Relaxed structures: MgBeO2

A uniaxial stress strained MgBeO2 along [1-100]. Positive strain is tensile. The atoms and the rest of the lattice relaxed, so that the only stress is the imposed one.

MgBeO2 (P3m1), relaxed in PBEsol (VASP):
{"group": "P3m1", "cell": {"a": 3.006, "c": 4.817}, "sites": [["Be", "1b", "1/3", "2/3", 0.0126], ["Mg", "1c", "2/3", "1/3", 0.4953], ["O", "1b", "1/3", "2/3", 0.3423], ["O", "1c", "2/3", "1/3", 0.9048]]}

MgBeO2 (P3m1), +0.5% uniaxial strain along [1-100], relaxed in PBEsol (VASP):
{"group": "Cm", "cell": {"a": 5.233, "b": 2.999, "c": 4.812, "beta": 90.05}, "sites": [["Be", "2a", 0.1677, 0.5, 0.9874], ["Mg", "2a", 0.3337, 0, 0.505], ["O", "2a", 0.1659, 0.5, 0.6575], ["O", "2a", 0.3328, 0, 0.0951]]}

MgBeO2 (P3m1), +1% uniaxial strain along [1-100], relaxed in PBEsol (VASP):
{"group": "Cm", "cell": {"a": 5.259, "b": 2.993, "c": 4.808, "beta": 90.1}, "sites": [["Be", "2a", 0.1689, 0.5, 0.9874], ["Mg", "2a", 0.334, 0, 0.5054], ["O", "2a", 0.1651, 0.5, 0.6572], ["O", "2a", 0.332, 0, 0.095]]}

MgBeO2 (P3m1), +1.5% uniaxial strain along [1-100], relaxed in PBEsol (VASP):
{"group": "Cm", "cell": {"a": 5.285, "b": 2.985, "c": 4.804, "beta": 90.16}, "sites": [["Be", "2a", 0.1704, 0.5, 0.9874], ["Mg", "2a", 0.3343, 0, 0.5057], ["O", "2a", 0.1644, 0.5, 0.657], ["O", "2a", 0.3309, 0, 0.0949]]}

MgBeO2 (P3m1), +1.5% uniaxial strain along [1-100], other dimensions held, relaxed in PBEsol (VASP):
{"group": "Cm", "cell": {"a": 5.285, "b": 3.006, "c": 4.817, "beta": 90.0}, "sites": [["Be", "2a", 0.1692, 0.5, 0.9871], ["Mg", "2a", 0.3344, 0, 0.506], ["O", "2a", 0.1652, 0.5, 0.6569], ["O", "2a", 0.3312, 0, 0.0949]]}
